Relaxed structures: Pb3CdSn3Te7

One point defect at a time was put into Pb3CdSn3Te7: Sn vacancy (site 2 of 3); Te-on-Sn antisite (site 3 of 3); Cd-on-Te antisite (site 4 of 7). The perfect cell has 28 atoms. Its lattice was held, and the atoms relaxed.

Pb3CdSn3Te7 (P1), relaxed in r2SCAN+rVV10:
28
Lattice="-7.4316 -2.2508 0.0134 0.0057 -9.0222 0.0013 -1.3781 4.5101 13.4472" pbc="T T T"
Pb -5.339 -9.015 1.036
Pb -5.342 -4.504 1.035
Te -3.272 -6.762 2.07
Te -3.275 -2.25 2.069
Sn -1.269 -4.512 2.924
Sn -1.272 -0.001 2.923
Te -6.628 -9.011 3.952
Te -6.631 -4.5 3.952
Cd -4.747 -2.253 4.85
Cd -4.744 -6.764 4.851
Te -2.824 -4.517 5.653
Te -2.827 -0.006 5.653
Sn -0.751 -6.768 6.692
Sn -0.754 -2.257 6.691
Te -6.195 -6.767 7.593
Te -6.197 -2.256 7.593
Pb -4.107 -4.514 8.599
Pb -4.11 -0.003 8.598
Te -2.024 -2.258 9.57
Te -2.027 2.253 9.569
Sn -7.473 -2.256 10.55
Sn -7.47 -6.767 10.55
Te -5.486 -4.508 11.49
Te -5.489 0.003 11.489
Pb -3.42 -2.252 12.522
Pb -3.423 2.259 12.522
Te -8.768 -2.249 13.46
Te -8.77 2.262 13.459

A neutral Sn vacancy (site 2 of 3) in Pb3CdSn3Te7 (P1), 28-atom cell, relaxed in r2SCAN:
27
Lattice="-7.492 -2.2637 0.0137 0.0051 -9.0717 0.003 -1.3884 4.5322 13.5347" pbc="T T T"
Te -7.443 -2.254 0.127
Te -7.452 -6.793 0.173
Pb -5.406 -4.534 0.981
Pb -5.44 -9.069 1.163
Te -3.194 -6.773 2.11
Te -3.183 -2.253 2.081
Sn -1.247 -0.007 2.91
Sn -1.205 -4.555 3.017
Te -6.644 -9.014 4.095
Te -6.718 -4.491 4.053
Cd -4.685 -6.817 4.765
Cd -4.595 -2.23 4.762
Te -2.966 -4.486 5.695
Te -2.865 -0.079 5.737
Sn -0.775 -2.236 6.704
Te -6.282 -6.798 7.691
Te -6.323 -2.312 7.757
Pb -4.324 -4.546 8.608
Pb -4.169 0.047 8.568
Te -2.028 -2.275 9.644
Te -2 2.217 9.65
Sn -7.553 -6.843 10.434
Sn -7.58 -2.282 10.488
Te -5.537 -4.549 11.648
Te -5.549 -0.022 11.616
Pb -3.438 2.273 12.445
Pb -3.485 -2.295 12.527

A neutral Sn vacancy (site 2 of 3) in Pb3CdSn3Te7 (P1), 28-atom cell, relaxed in PBEsol:
27
Lattice="-7.3898 -2.2367 0.0204 0.0043 -8.9609 0.0015 -1.3823 4.4789 13.332" pbc="T T T"
Te -7.331 -2.232 0.032
Te -7.338 -6.718 0.061
Pb -5.292 -4.467 1.014
Pb -5.332 -8.962 1.145
Te -3.186 -2.249 2.032
Te -3.208 -6.705 2.094
Sn -1.227 0.013 2.925
Sn -1.185 -4.492 2.957
Te -6.6 -8.957 4.012
Te -6.619 -4.456 3.963
Cd -4.663 -6.74 4.842
Cd -4.578 -2.224 4.786
Te -2.864 -4.431 5.593
Te -2.822 -0.065 5.605
Sn -0.761 -2.238 6.647
Te -6.194 -6.728 7.52
Te -6.22 -2.23 7.566
Pb -4.27 -4.475 8.478
Pb -4.113 0.042 8.491
Te -2.029 -2.252 9.489
Te -1.983 2.222 9.47
Sn -7.466 -6.743 10.385
Sn -7.485 -2.237 10.361
Te -5.504 -4.481 11.438
Te -5.505 -0.018 11.399
Pb -3.386 2.252 12.278
Pb -3.432 -2.249 12.407

A neutral Te-on-Sn antisite (site 3 of 3) in Pb3CdSn3Te7 (P1), 28-atom cell, relaxed in r2SCAN:
28
Lattice="-7.492 -2.2637 0.0137 0.0051 -9.0717 0.003 -1.3884 4.5322 13.5347" pbc="T T T"
Te -0.045 -4.57 0.092
Te -0.139 0.017 0.252
Pb -5.441 -9.097 0.993
Pb -5.439 -4.493 1.006
Te -3.395 -6.783 2.144
Te -3.403 -2.302 2.166
Sn -1.344 -4.504 2.908
Sn -1.303 0.007 2.955
Te -6.812 -9.143 4.001
Te -6.768 -4.446 4.018
Cd -4.8 -6.766 4.608
Cd -4.823 -2.199 4.795
Te -2.694 -4.476 5.821
Te -2.728 -0.141 5.87
Sn -0.73 -6.753 6.661
Sn -0.755 -2.284 6.653
Te -5.86 -6.874 7.207
Te -6.116 -2.241 7.762
Pb -4.155 -4.575 8.6
Pb -4.178 0.033 8.562
Te -1.932 -2.383 9.777
Te -1.948 2.335 9.795
Te -7.581 -6.799 10.483
Sn -7.448 -2.245 10.617
Te -5.595 -4.602 11.624
Te -5.575 0.034 11.651
Pb -3.434 -2.284 12.531
Pb -3.443 2.283 12.605

A neutral Te-on-Sn antisite (site 3 of 3) in Pb3CdSn3Te7 (P1), 28-atom cell, relaxed in PBEsol:
28
Lattice="-7.3898 -2.2367 0.0204 0.0043 -8.9609 0.0015 -1.3823 4.4789 13.332" pbc="T T T"
Te -0.032 -4.509 0.046
Te -0.113 -8.932 0.165
Pb -5.327 -8.993 1.043
Pb -5.346 -4.442 1.027
Te -3.336 -6.691 2.058
Te -3.352 -2.26 2.144
Sn -1.253 -4.469 2.916
Sn -1.252 0.005 2.902
Te -6.701 -9.015 3.936
Te -6.682 -4.412 3.935
Cd -4.616 -6.725 4.614
Cd -4.732 -2.22 4.812
Te -2.721 -4.427 5.69
Te -2.728 -0.066 5.728
Sn -0.748 -6.706 6.616
Sn -0.762 -2.254 6.577
Te -5.882 -6.749 7.136
Te -6.087 -2.216 7.59
Pb -4.115 -4.515 8.507
Pb -4.131 0.029 8.469
Te -1.941 -2.313 9.562
Te -1.968 2.299 9.601
Te -7.415 -6.729 10.343
Sn -7.432 -2.235 10.487
Te -5.553 -4.546 11.42
Te -5.545 0.071 11.432
Pb -3.392 -2.255 12.362
Pb -3.421 2.249 12.466

A neutral Cd-on-Te antisite (site 4 of 7) in Pb3CdSn3Te7 (P1), 28-atom cell, relaxed in r2SCAN:
28
Lattice="-7.492 -2.2637 0.0137 0.0051 -9.0717 0.003 -1.3884 4.5322 13.5347" pbc="T T T"
Pb -5.309 -9.038 0.952
Pb -5.39 -4.555 1.072
Te -3.32 -6.79 2.084
Te -3.358 -2.266 2.1
Sn -1.307 -4.523 3.032
Sn -1.285 -0.035 2.979
Te -6.704 -9.043 3.901
Te -6.721 -4.532 3.946
Cd -4.782 -6.827 4.922
Cd -4.777 -2.266 4.887
Te -2.82 -4.538 5.74
Te -2.784 0.013 5.675
Sn -0.693 -6.815 6.669
Sn -0.76 -2.283 6.783
Te -6.203 -6.801 7.608
Te -6.175 -2.239 7.573
Pb -4.166 -0.028 8.67
Pb -4.188 -4.55 8.752
Te -2.031 -2.278 9.623
Te -1.948 2.293 9.686
Sn -7.516 -6.853 10.659
Sn -7.52 -2.308 10.712
Cd -5.613 -4.526 11.52
Te -5.533 -0.007 11.542
Pb -3.525 2.382 12.584
Pb -3.47 -2.324 12.651
Te -1.427 0.008 13.433
Te -8.82 -6.794 13.492

A neutral Cd-on-Te antisite (site 4 of 7) in Pb3CdSn3Te7 (P1), 28-atom cell, relaxed in PBEsol:
28
Lattice="-7.3898 -2.2367 0.0204 0.0043 -8.9609 0.0015 -1.3823 4.4789 13.332" pbc="T T T"
Pb -5.254 -8.908 0.968
Pb -5.309 -4.505 1.021
Te -3.253 -6.711 2.083
Te -3.294 -2.246 2.084
Sn -1.261 -4.452 2.935
Sn -1.232 -0.022 2.867
Te -6.597 -8.945 3.882
Te -6.615 -4.473 3.935
Cd -4.714 -6.724 4.79
Cd -4.731 -2.23 4.804
Te -2.783 -0.008 5.609
Te -2.82 -4.486 5.685
Sn -0.758 -6.733 6.582
Sn -0.788 -2.23 6.644
Te -6.157 -6.735 7.518
Te -6.136 -2.225 7.526
Pb -4.097 0 8.521
Pb -4.147 -4.501 8.603
Te -2.017 -2.261 9.509
Te -1.937 2.242 9.557
Sn -7.374 -6.726 10.412
Sn -7.391 -2.283 10.477
Cd -5.552 -4.475 11.383
Te -5.457 -0.007 11.4
Pb -3.449 -2.309 12.427
Pb -3.481 2.349 12.414
Te -1.433 0.003 13.285
Te -8.703 2.255 13.345

A neutral Cd-on-Te antisite (site 4 of 7) in Pb3CdSn3Te7 (P1), 28-atom cell, relaxed in r2SCAN+rVV10:
28
Lattice="-7.4316 -2.2508 0.0134 0.0057 -9.0222 0.0013 -1.3781 4.5101 13.4472" pbc="T T T"
Pb -5.273 -8.985 0.94
Pb -5.349 -4.535 1.036
Te -3.285 -6.758 2.086
Te -3.318 -2.261 2.097
Sn -1.262 -0.027 2.913
Sn -1.294 -4.492 2.985
Te -6.639 -9.001 3.894
Te -6.66 -4.507 3.947
Cd -4.739 -6.776 4.842
Cd -4.752 -2.246 4.844
Te -2.815 -4.511 5.727
Te -2.776 0.003 5.656
Sn -0.719 -6.771 6.623
Sn -0.765 -2.252 6.712
Te -6.166 -6.771 7.577
Te -6.147 -2.225 7.563
Pb -4.112 -0.008 8.596
Pb -4.168 -4.517 8.701
Te -2.015 -2.269 9.583
Te -1.935 2.278 9.638
Sn -7.418 -6.794 10.532
Sn -7.429 -2.301 10.594
Cd -5.567 -4.506 11.467
Te -5.483 -0.006 11.486
Pb -3.447 -2.319 12.533
Pb -3.496 2.37 12.51
Te -1.418 -0.001 13.381
Te -8.753 2.267 13.438
